Relaxed structures: NbIrGe

Biaxial strain was applied to NbIrGe in the (001) plane. Positive strain is tensile. The atoms and the rest of the lattice relaxed, so that the only stress is the imposed one.

NbIrGe (Pnma), -0.75% biaxial strain in the (001) plane, relaxed in PBE (VASP):
{"group": "Pnma", "cell": {"a": 6.453, "b": 3.893, "c": 7.507}, "sites": [["Ge", "4c", 0.2418, 0.25, 0.8767], ["Ir", "4c", 0.1447, 0.75, 0.0625], ["Nb", "4c", 0.0275, 0.75, 0.6789]]}

NbIrGe (Pnma), +0.75% biaxial strain in the (001) plane, relaxed in PBE (VASP):
{"group": "Pnma", "cell": {"a": 6.55, "b": 3.952, "c": 7.416}, "sites": [["Ge", "4c", 0.2416, 0.25, 0.8778], ["Ir", "4c", 0.1428, 0.75, 0.0609], ["Nb", "4c", 0.0248, 0.75, 0.6799]]}

NbIrGe (Pnma), +1.5% biaxial strain in the (001) plane, relaxed in PBE (VASP):
{"group": "Pnma", "cell": {"a": 6.599, "b": 3.982, "c": 7.374}, "sites": [["Ge", "4c", 0.2414, 0.25, 0.8786], ["Ir", "4c", 0.1418, 0.75, 0.0604], ["Nb", "4c", 0.0234, 0.75, 0.6804]]}

NbIrGe (Pnma), +1.5% biaxial strain in the (001) plane, other dimensions held, relaxed in PBE (VASP):
{"group": "Pnma", "cell": {"a": 6.599, "b": 3.982, "c": 7.46}, "sites": [["Ge", "4c", 0.2413, 0.25, 0.8783], ["Ir", "4c", 0.1423, 0.75, 0.0611], ["Nb", "4c", 0.0245, 0.75, 0.6805]]}
